Relaxed structures: KAlMo2O8

In KAlMo2O8 at 1.5 GPa, every Al atom was replaced by B or Sc. Each began in the structure of KAlMo2O8, and the atoms and the lattice relaxed at 1.5 GPa within its symmetry.

KAlMo2O8 (P-3m1), at 1.5 GPa, relaxed in PBE (GPAW):
{"group": "P-3m1", "cell": {"a": 5.576, "c": 7.049}, "sites": [["Al", "1a", 0, 0, 0], ["K", "1b", 0, 0, 0.5], ["Mo", "2d", "1/3", "2/3", 0.761], ["O", "2d", "1/3", "2/3", 0.5164], ["O", "6i", 0.1586, 0.3172, 0.84]]}

KAlMo2O8 (P-3m1), at 1.5 GPa, relaxed in WC (SIESTA):
{"group": "P-3m1", "cell": {"a": 5.556, "c": 6.823}, "sites": [["Al", "1a", 0, 0, 0], ["K", "1b", 0, 0, 0.5], ["Mo", "2d", "1/3", "2/3", 0.7534], ["O", "2d", "1/3", "2/3", 0.4985], ["O", "6i", 0.1575, 0.3151, 0.836]]}

KBMo2O8 (P-3m1), at 1.5 GPa, relaxed in PBEsol (VASP):
{"group": "P-3m1", "cell": {"a": 5.271, "c": 6.755}, "sites": [["B", "1a", 0, 0, 0], ["K", "1b", 0, 0, 0.5], ["Mo", "2d", "1/3", "2/3", 0.7729], ["O", "2d", "1/3", "2/3", 0.5166], ["O", "6i", 0.1485, 0.2969, 0.8542]]}

KBMo2O8 (P-3m1), at 1.5 GPa, relaxed in WC (SIESTA):
{"group": "P-3m1", "cell": {"a": 5.292, "c": 6.761}, "sites": [["B", "1a", 0, 0, 0], ["K", "1b", 0, 0, 0.5], ["Mo", "2d", "1/3", "2/3", 0.7722], ["O", "2d", "1/3", "2/3", 0.5143], ["O", "6i", 0.1482, 0.2964, 0.8534]]}

KScMo2O8 (P-3m1), at 1.5 GPa, relaxed in PBEsol (VASP):
{"group": "P-3m1", "cell": {"a": 5.751, "c": 6.97}, "sites": [["K", "1b", 0, 0, 0.5], ["Mo", "2d", "1/3", "2/3", 0.736], ["O", "2d", "1/3", "2/3", 0.4883], ["O", "6i", 0.1644, 0.3288, 0.8184], ["Sc", "1a", 0, 0, 0]]}

KScMo2O8 (P-3m1), at 1.5 GPa, relaxed in PBE (GPAW):
{"group": "P-3m1", "cell": {"a": 5.798, "c": 7.153}, "sites": [["K", "1b", 0, 0, 0.5], ["Mo", "2d", "1/3", "2/3", 0.7431], ["O", "2d", "1/3", "2/3", 0.5023], ["O", "6i", 0.1653, 0.3307, 0.8226], ["Sc", "1a", 0, 0, 0]]}

KScMo2O8 (P-3m1), at 1.5 GPa, relaxed in WC (SIESTA):
{"group": "P-3m1", "cell": {"a": 5.756, "c": 6.984}, "sites": [["K", "1b", 0, 0, 0.5], ["Mo", "2d", "1/3", "2/3", 0.7358], ["O", "2d", "1/3", "2/3", 0.487], ["O", "6i", 0.1636, 0.3271, 0.8183], ["Sc", "1a", 0, 0, 0]]}
